Relaxed structures: NbTi3Si2Ge2

A uniaxial stress strained NbTi3Si2Ge2 along [010]. Positive strain is tensile. Indices refer to the conventional cell of the ordered crystal (Pmmm). The atoms and the rest of the lattice relaxed, so that the only stress is the imposed one.

NbTi3Si2Ge2 (Pmmm), +0.75% uniaxial strain along [010], relaxed in PBEsol (GPAW):
{"group": "Pmmm", "cell": {"a": 3.604, "b": 4.518, "c": 7.501}, "sites": [["Ge", "2t", 0.5, 0.5, 0.2557], ["Nb", "1e", 0, 0.5, 0], ["Si", "2q", 0, 0, 0.2503], ["Ti", "1b", 0.5, 0, 0], ["Ti", "1d", 0.5, 0, 0.5], ["Ti", "1g", 0, 0.5, 0.5]]}

NbTi3Si2Ge2 (Pmmm), +1.5% uniaxial strain along [010], relaxed in PBEsol (GPAW):
{"group": "Pmmm", "cell": {"a": 3.603, "b": 4.552, "c": 7.481}, "sites": [["Ge", "2t", 0.5, 0.5, 0.2557], ["Nb", "1e", 0, 0.5, 0], ["Si", "2q", 0, 0, 0.2503], ["Ti", "1b", 0.5, 0, 0], ["Ti", "1d", 0.5, 0, 0.5], ["Ti", "1g", 0, 0.5, 0.5]]}

NbTi3Si2Ge2 (Pmmm), +2.25% uniaxial strain along [010], relaxed in PBEsol (GPAW):
{"group": "Pmmm", "cell": {"a": 3.602, "b": 4.585, "c": 7.462}, "sites": [["Ge", "2t", 0.5, 0.5, 0.2557], ["Nb", "1e", 0, 0.5, 0], ["Si", "2q", 0, 0, 0.2503], ["Ti", "1b", 0.5, 0, 0], ["Ti", "1d", 0.5, 0, 0.5], ["Ti", "1g", 0, 0.5, 0.5]]}

NbTi3Si2Ge2 (Pmmm), +2.25% uniaxial strain along [010], other dimensions held, relaxed in PBEsol (GPAW):
{"group": "Pmmm", "cell": {"a": 3.607, "b": 4.585, "c": 7.52}, "sites": [["Ge", "2t", 0.5, 0.5, 0.2555], ["Nb", "1e", 0, 0.5, 0], ["Si", "2q", 0, 0, 0.2502], ["Ti", "1b", 0.5, 0, 0], ["Ti", "1d", 0.5, 0, 0.5], ["Ti", "1g", 0, 0.5, 0.5]]}
